Relaxed structures: VNbC2

Films of VNbC2 with (11-20) faces were cut to different thicknesses. Each has the bulk's composition, and bare surfaces. The in-plane lattice was held at the bulk's, and all atoms relaxed.

The (11-20) surface of VNbC2 (P-6m2), 4.4 Å film, relaxed in PBEsol:
12
Lattice="5.4899 0 0 0 5.0792 0 0 0 15.933" pbc="T T F"
Nb 2.745 0.727 6.53
V 0 0.679 6.746
C 1.318 4.366 6.715
C 4.172 4.366 6.715
C 1.332 1.688 7.966
C 4.157 1.688 7.966
V 0 3.426 7.966
Nb 2.745 3.398 7.966
V 0 0.679 9.187
C 1.318 4.366 9.218
C 4.172 4.366 9.218
Nb 2.745 0.727 9.403

The (11-20) surface of VNbC2 (P-6m2), 5.9 Å film, spin-polarized, relaxed in PBEsol:
16
Lattice="5.4899 0 0 0 5.0792 0 0 0 17.3995" pbc="T T F"
Nb 2.745 0.721 6.502
V 0 0.666 6.738
C 1.323 4.387 6.802
C 4.167 4.387 6.802
C 1.309 1.69 7.914
C 4.18 1.69 7.914
V 0 3.4 7.977
Nb 2.745 3.376 7.98
Nb 2.745 0.837 9.419
V 0 0.86 9.423
C 1.309 4.229 9.485
C 4.18 4.229 9.485
C 1.323 1.848 10.597
C 4.167 1.848 10.597
V 0 3.206 10.662
Nb 2.745 3.26 10.898

The (11-20) surface of VNbC2 (P-6m2), 7.3 Å film, relaxed in PBEsol:
20
Lattice="5.4899 0 0 0 5.0792 0 0 0 18.8659" pbc="T T F"
Nb 2.745 0.698 6.463
C 1.32 4.375 6.737
C 4.17 4.375 6.737
V 0 0.681 6.824
C 1.331 1.699 7.93
C 4.159 1.699 7.93
Nb 2.745 3.386 7.938
V 0 3.438 7.992
V 0 0.805 9.433
Nb 2.745 0.84 9.433
C 1.298 4.223 9.433
C 4.192 4.223 9.433
C 1.331 1.699 10.936
C 4.159 1.699 10.936
V 0 3.438 10.874
Nb 2.745 3.386 10.928
V 0 0.681 12.042
C 1.32 4.375 12.129
C 4.17 4.375 12.129
Nb 2.745 0.698 12.403

The (11-20) surface of VNbC2 (P-6m2), 8.8 Å film, relaxed in PBEsol:
24
Lattice="5.4899 0 0 0 5.0792 0 0 0 20.3324" pbc="T T F"
Nb 2.745 0.694 6.46
C 1.317 4.375 6.732
C 4.172 4.375 6.732
V 0 0.685 6.827
C 1.326 1.706 7.922
C 4.164 1.706 7.922
Nb 2.745 3.386 7.937
V 0 3.436 7.981
V 0 0.788 9.424
Nb 2.745 0.877 9.425
C 1.294 4.224 9.443
C 4.196 4.224 9.443
C 1.294 1.684 10.89
C 4.196 1.684 10.89
V 0 3.327 10.908
Nb 2.745 3.417 10.908
Nb 2.745 0.846 12.395
V 0 0.896 12.351
C 1.326 4.245 12.41
C 4.164 4.245 12.41
V 0 3.225 13.506
C 1.317 1.836 13.601
C 4.172 1.836 13.601
Nb 2.745 3.234 13.873
